Relaxed structures: MgHgIn4S8

Biaxial strain was applied to MgHgIn4S8 in the (110) plane. Positive strain is tensile. The atoms and the rest of the lattice relaxed, so that the only stress is the imposed one.

MgHgIn4S8 (F-43m), +1.5% biaxial strain in the (110) plane, relaxed in r2SCAN:
{"group": "Imm2", "cell": {"a": 7.591, "b": 7.806, "c": 11.04}, "sites": [["Hg", "2a", 0, 0, 0.9968], ["In", "4c", 0.2484, 0, 0.376], ["In", "4d", 0, 0.2486, 0.6242], ["Mg", "2b", 0, 0.5, 0.2522], ["S", "4c", 0.231, 0.5, 0.6363], ["S", "4c", 0.2365, 0, 0.6167], ["S", "4d", 0, 0.2357, 0.384], ["S", "4d", 0, 0.2697, 0.8633]]}

MgHgIn4S8 (F-43m), +1.5% biaxial strain in the (110) plane, relaxed in PBEsol:
{"group": "Imm2", "cell": {"a": 7.548, "b": 7.765, "c": 10.981}, "sites": [["Hg", "2a", 0, 0, 0.997], ["In", "4c", 0.2485, 0, 0.376], ["In", "4d", 0, 0.2484, 0.6241], ["Mg", "2b", 0, 0.5, 0.2525], ["S", "4c", 0.2314, 0.5, 0.6361], ["S", "4c", 0.2362, 0, 0.6163], ["S", "4d", 0, 0.2353, 0.3843], ["S", "4d", 0, 0.2687, 0.8635]]}

MgHgIn4S8 (F-43m), +3% biaxial strain in the (110) plane, relaxed in r2SCAN:
{"group": "Imm2", "cell": {"a": 7.506, "b": 7.922, "c": 11.203}, "sites": [["Hg", "2a", 0, 0, 0.9944], ["In", "4c", 0.2485, 0, 0.3762], ["In", "4d", 0, 0.2487, 0.6241], ["Mg", "2b", 0, 0.5, 0.2539], ["S", "4c", 0.2319, 0.5, 0.6372], ["S", "4c", 0.2372, 0, 0.6159], ["S", "4d", 0, 0.2355, 0.3857], ["S", "4d", 0, 0.2695, 0.8618]]}

MgHgIn4S8 (F-43m), +3% biaxial strain in the (110) plane, relaxed in PBEsol:
{"group": "Imm2", "cell": {"a": 7.459, "b": 7.88, "c": 11.143}, "sites": [["Hg", "2a", 0, 0, 0.9947], ["In", "4c", 0.2487, 0, 0.3761], ["In", "4d", 0, 0.2485, 0.6241], ["Mg", "2b", 0, 0.5, 0.2544], ["S", "4c", 0.2322, 0.5, 0.6371], ["S", "4c", 0.2372, 0, 0.6153], ["S", "4d", 0, 0.2352, 0.3859], ["S", "4d", 0, 0.2682, 0.8619]]}

MgHgIn4S8 (F-43m), +4.5% biaxial strain in the (110) plane, relaxed in r2SCAN:
{"group": "Imm2", "cell": {"a": 7.432, "b": 8.037, "c": 11.366}, "sites": [["Hg", "2a", 0, 0, 0.0071], ["In", "4c", 0.2486, 0, 0.6237], ["In", "4d", 0, 0.2487, 0.3759], ["Mg", "2b", 0, 0.5, 0.745], ["S", "4c", 0.2326, 0.5, 0.3623], ["S", "4c", 0.2379, 0, 0.3847], ["S", "4d", 0, 0.2347, 0.6128], ["S", "4d", 0, 0.2696, 0.1396]]}

MgHgIn4S8 (F-43m), +4.5% biaxial strain in the (110) plane, relaxed in PBEsol:
{"group": "Imm2", "cell": {"a": 7.38, "b": 7.994, "c": 11.306}, "sites": [["Hg", "2a", 0, 0, 0.9931], ["In", "4c", 0.2489, 0, 0.3763], ["In", "4d", 0, 0.2485, 0.624], ["Mg", "2b", 0, 0.5, 0.2558], ["S", "4c", 0.2329, 0.5, 0.6379], ["S", "4c", 0.238, 0, 0.6145], ["S", "4d", 0, 0.2347, 0.3875], ["S", "4d", 0, 0.268, 0.8604]]}

MgHgIn4S8 (F-43m), +4.5% biaxial strain in the (110) plane, other dimensions held, relaxed in r2SCAN:
{"group": "Imm2", "cell": {"a": 7.691, "b": 8.037, "c": 11.366}, "sites": [["Hg", "2a", 0, 0, 0.0022], ["In", "4c", 0.2488, 0, 0.6241], ["In", "4d", 0, 0.2482, 0.3759], ["Mg", "2b", 0, 0.5, 0.7477], ["S", "4c", 0.2292, 0.5, 0.3633], ["S", "4c", 0.2347, 0, 0.3842], ["S", "4d", 0, 0.2322, 0.6142], ["S", "4d", 0, 0.2718, 0.1384]]}

MgHgIn4S8 (F-43m), +4.5% biaxial strain in the (110) plane, other dimensions held, relaxed in PBEsol:
{"group": "Imm2", "cell": {"a": 7.65, "b": 7.994, "c": 11.306}, "sites": [["Hg", "2a", 0, 0, 0.0021], ["In", "4c", 0.249, 0, 0.6241], ["In", "4d", 0, 0.2481, 0.3759], ["Mg", "2b", 0, 0.5, 0.7474], ["S", "4c", 0.2295, 0.5, 0.3634], ["S", "4c", 0.2343, 0, 0.3848], ["S", "4d", 0, 0.2319, 0.6139], ["S", "4d", 0, 0.2707, 0.1382]]}
